Relaxed structures: CdMg2ZnO4

One point defect at a time was put into CdMg2ZnO4: Mg vacancy (site 2 of 2); Cd interstitial. The perfect cell has 32 atoms. Its lattice was held, and the atoms relaxed.

CdMg2ZnO4 (Pm), relaxed in r2SCAN (VASP):
{"group": "Pm", "cell": {"a": 5.317, "b": 3.322, "c": 5.831, "beta": 90.53}, "sites": [["Cd", "1a", 0.0002, 0, 0.6594], ["Mg", "1b", 0.0036, 0.5, 0.1691], ["Mg", "1b", 0.4985, 0.5, 0.8399], ["O", "1a", 0.1284, 0, 0.3077], ["O", "1a", 0.582, 0, 0.6665], ["O", "1b", 0.1343, 0.5, 0.8633], ["O", "1b", 0.6288, 0.5, 0.1662], ["Zn", "1a", 0.5029, 0, 0.3279]]}

A neutral Mg vacancy (site 2 of 2) in CdMg2ZnO4 (Pm), 32-atom cell, spin-polarized, relaxed in r2SCAN (VASP):
31
Lattice="-5.2899 0 5.8053 5.3436 0 5.8556 -5.3167 6.6441 -0.0251" pbc="T T T"
O -4.627 4.9 0.827
Cd 0.013 0.038 1.87
O -2.201 3.303 1.934
Zn -2.528 0.034 3.921
Zn -2.528 3.289 3.921
O 0.641 3.364 3.948
O -4.676 6.602 3.923
Zn -2.667 6.627 3.884
O -4.452 3.472 4.043
O -1.814 1.661 4.811
Mg 0.204 1.661 4.831
O -7.278 4.963 4.837
O 2.904 1.661 4.854
Mg 0.013 4.947 4.897
Mg -5.304 5.02 4.872
O -1.961 5.003 4.862
O -4.46 1.661 6.531
Mg -2.513 1.661 6.684
O 0.643 1.661 6.716
Mg -7.971 4.958 6.735
O -4.601 5.066 6.657
Mg 2.61 1.661 6.789
Mg -2.655 5.008 6.76
Cd -5.277 3.284 7.675
O -2.195 3.334 7.743
O -7.512 6.632 7.717
O 3.142 0.019 7.789
Cd 0.012 0.025 7.968
Cd 0.012 3.297 7.968
Zn -2.64 3.339 9.715
O -4.426 6.494 9.874

A neutral Mg vacancy (site 2 of 2) in CdMg2ZnO4 (Pm), 32-atom cell, spin-polarized, relaxed in PBEsol (VASP):
31
Lattice="-5.2988 0 5.7967 5.3403 0 5.8357 -5.3196 6.6582 -0.0195" pbc="T T T"
O -4.633 4.915 0.831
Cd 0.015 0.031 1.875
O -2.188 3.315 1.939
Zn -2.566 0.034 3.915
Zn -2.566 3.295 3.915
O 0.657 3.359 3.945
O -4.662 6.628 3.926
Zn -2.666 6.634 3.875
O -4.473 3.484 4.012
O -1.849 1.665 4.805
Mg 0.16 1.665 4.814
O 2.937 1.665 4.826
O -7.293 4.975 4.828
Mg -5.31 5.02 4.846
O -1.974 5.013 4.847
Mg 0.009 4.967 4.866
O -4.506 1.665 6.564
O -4.613 5.072 6.648
Mg -2.561 1.665 6.686
O 0.663 1.665 6.688
Mg -7.975 4.971 6.735
Mg 2.637 1.665 6.782
Mg -2.655 5.016 6.755
Cd -5.284 3.298 7.672
O -2.189 3.34 7.734
O -7.508 6.648 7.715
O 3.152 0.014 7.774
Cd 0.012 0.033 7.934
Cd 0.012 3.296 7.934
Zn -2.645 3.354 9.692
O -4.452 6.503 9.828

A neutral Cd interstitial in CdMg2ZnO4 (Pm), 32-atom cell, relaxed in r2SCAN (VASP):
33
Lattice="-5.2899 0 5.8053 5.3436 0 5.8556 -5.3167 6.6441 -0.0251" pbc="T T T"
O -4.01 5.027 0.459
O -2.191 3.125 1.894
Cd 0.968 0 2.029
Cd -1.5 0 2.849
Zn -2.611 3.203 3.816
O 0.737 3.265 3.923
O -4.579 3.379 3.898
Zn 3.071 0 4.126
O 1.142 0 4.462
O -7.188 5.149 4.631
O -1.871 1.495 4.656
Mg 0.108 1.613 4.734
Mg -5.209 5.032 4.709
Mg -5.291 1.821 4.81
Mg 0.026 4.823 4.835
O -1.925 4.761 4.872
Zn -3.238 0 5.05
O -3.984 1.617 6.289
Mg -3.02 4.842 6.537
Mg 2.297 1.802 6.562
O 0.212 1.945 6.642
O -5.104 4.699 6.617
Mg -1.997 1.808 6.747
Mg -7.314 4.836 6.722
O 2.348 0 7.245
Cd -5.253 2.791 7.714
O -2.164 3.519 7.724
Cd 0.063 3.853 7.739
O -2.022 0 7.808
Cd 0.239 0 7.817
Zn -2.584 3.441 9.647
O 0.356 0 9.985
O -1.899 1.883 10.703

A neutral Cd interstitial in CdMg2ZnO4 (Pm), 32-atom cell, relaxed in PBEsol (VASP):
33
Lattice="-5.2988 0 5.7967 5.3403 0 5.8357 -5.3196 6.6582 -0.0195" pbc="T T T"
O -4.014 5.036 0.476
O -2.179 3.13 1.901
Cd 0.966 0 2.021
Cd -1.508 0 2.844
Zn -2.616 3.21 3.815
O 0.739 3.274 3.906
O -4.581 3.384 3.886
Zn 3.07 0 4.109
O 1.135 0 4.419
O -1.889 1.495 4.643
O -7.209 5.163 4.624
Mg 0.099 1.616 4.709
Mg -5.22 5.042 4.69
Mg -5.303 1.826 4.802
Mg 0.017 4.832 4.822
O -1.939 4.775 4.856
Zn -3.246 0 5.032
O -3.993 1.623 6.292
Mg 2.293 1.813 6.549
Mg -3.027 4.845 6.53
O 0.205 1.948 6.629
O -5.114 4.711 6.609
Mg -1.999 1.804 6.75
Mg -7.319 4.854 6.73
O 2.343 0 7.221
Cd -5.268 2.797 7.699
O -2.158 3.528 7.717
Cd 0.052 3.861 7.719
O -2.023 0 7.805
Cd 0.238 0 7.794
Zn -2.595 3.448 9.631
O 0.346 0 9.957
O -1.918 1.883 10.672
